Relaxed structures: GaAl3P3As

A uniaxial stress strained GaAl3P3As along [0001]. Positive strain is tensile. Indices refer to the conventional cell of the ordered crystal (R3m). The atoms and the rest of the lattice relaxed, so that the only stress is the imposed one.

GaAl3P3As (R3m), -1.2% uniaxial strain along [0001], relaxed in LDA (VASP):
{"group": "R3m", "cell": {"a": 3.886, "c": 37.539}, "sites": [["Al", "3a", 0, 0, 0.001], ["Al", "3a", 0, 0, 0.252], ["Al", "3a", 0, 0, 0.4982], ["As", "3a", 0, 0, 0.1875], ["Ga", "3a", 0, 0, 0.7495], ["P", "3a", 0, 0, 0.4359], ["P", "3a", 0, 0, 0.6874], ["P", "3a", 0, 0, 0.9385]]}

GaAl3P3As (R3m), +1.2% uniaxial strain along [0001], relaxed in LDA (VASP):
{"group": "R3m", "cell": {"a": 3.866, "c": 38.45}, "sites": [["Al", "3a", 0, 0, 0.0007], ["Al", "3a", 0, 0, 0.2516], ["Al", "3a", 0, 0, 0.4978], ["As", "3a", 0, 0, 0.1878], ["Ga", "3a", 0, 0, 0.7492], ["P", "3a", 0, 0, 0.4362], ["P", "3a", 0, 0, 0.6878], ["P", "3a", 0, 0, 0.9389]]}

GaAl3P3As (R3m), +2.4% uniaxial strain along [0001], relaxed in LDA (VASP):
{"group": "R3m", "cell": {"a": 3.857, "c": 38.906}, "sites": [["Al", "3a", 0, 0, 0.5024], ["Al", "3a", 0, 0, 0.7485], ["Al", "3a", 0, 0, 0.9995], ["As", "3a", 0, 0, 0.8121], ["Ga", "3a", 0, 0, 0.251], ["P", "3a", 0, 0, 0.0609], ["P", "3a", 0, 0, 0.312], ["P", "3a", 0, 0, 0.5637]]}

GaAl3P3As (R3m), +2.4% uniaxial strain along [0001], other dimensions held, relaxed in LDA (VASP):
{"group": "R3m", "cell": {"a": 3.876, "c": 38.906}, "sites": [["Al", "3a", 0, 0, 0.0006], ["Al", "3a", 0, 0, 0.2515], ["Al", "3a", 0, 0, 0.4977], ["As", "3a", 0, 0, 0.1879], ["Ga", "3a", 0, 0, 0.7491], ["P", "3a", 0, 0, 0.4363], ["P", "3a", 0, 0, 0.688], ["P", "3a", 0, 0, 0.939]]}
